Crystal record: C18H4I4N4S4 (P-1)

This crystal was modelled from C18H4Cl4N4S4 (P-1) by replacing Cl by I.

How was it computed?
r2SCAN+D3(BJ): meta-GGA DFT (our DFT code), gave the structure
HSE06+D3(BJ): hybrid DFT (our DFT code), at the r2SCAN+D3(BJ) geometry

Computing times, on virtual CPUs of a shared AMD EPYC server
Method | k-points | One run
r2SCAN+D3(BJ) (our DFT code) | 4×3×2 | 76 s on 2 CPUs
r2SCAN+D3(BJ) (VASP) | 4×3×2 | not given
r2SCAN+D4+SOC (our DFT code) | 4×3×2 | 1.8 min on 6 CPUs
SCAN0 (VASP) | 2×2×1 | not given
HSE06+D3(BJ) (our DFT code) | 3×2×2 | 2.2 min on 2 CPUs
One run is the wall time to compute the 34-atom cell from scratch, at fixed geometry with those k-points, plus any analysis of its bands, orbitals and charges, which differs between methods. Semilocal runs correct the energies, forces and stresses of HSE06+D3(BJ) (our DFT code) for a coarse k-mesh, and a single run's time leaves them out.

Spin-orbit coupling is left out of the properties listed below, though the crystal holds I. The formation energy's elemental references include diamond-cubic C, the I2 molecule and the S8 molecule. The HSE06+D3(BJ) k-mesh is coarse, which can put its gap about 0.05 eV off.

Where are the atoms?
data_C18H4I4N4S4
_symmetry_space_group_name_H-M 'P-1'
_symmetry_Int_Tables_number 2
_cell_length_a 6.746
_cell_length_b 8.256
_cell_length_c 10.421
_cell_angle_alpha 83.48
_cell_angle_beta 76.43
_cell_angle_gamma 75.05
loop_
_atom_site_label
_atom_site_fract_x
_atom_site_fract_y
_atom_site_fract_z
H1 0.3892 0.1265 0.5475
H2 0.3579 0.5639 0.4113
C1 0.0013 0.0287 0.0581
C2 0.1141 0.0844 0.2668
C3 0.1177 0.1798 0.4615
C4 0.2255 0.192 0.5586
C5 0.1242 0.2891 0.6653
C6 0.0887 0.6241 0.3223
C7 0.1959 0.6318 0.4181
C8 0.0958 0.7304 0.5268
C9 0.897 0.1723 0.2802
N1 0.221 0.0854 0.3555
N2 0.7942 0.2621 0.3805
S1 0.7778 0.1544 0.1531
S2 0.2298 0.9822 0.1205
I1 0.301 0.3112 0.7995
I2 0.2541 0.4877 0.1563

What does the calculation predict?
Method | Band gap (eV) | Formation energy (eV/atom) | Volume per atom (Å³)
r2SCAN+D3(BJ) | 1.54 | 0.124 | 16.01
HSE06+D3(BJ) | 2.12 | n/a | n/a

In r2SCAN+D3(BJ) the gap is indirect; the valence edge is mainly S p and C p; the conduction edge is mainly C p and N p. SCAN0 typically makes a semiconductor's gap 0.7 eV too wide. The hybrid SCAN0 in the program VASP disagrees on the band gap, giving 3.05 eV.

What is known of its stability?
At 0 K, rVV10 in our DFT code finds no imaginary vibration at the zone centre, though the machine-learned potential PET-OMat-S+D3(BJ) finds almost no stiffness against one strain. In r2SCAN+D3(BJ) it is unstable against its elements.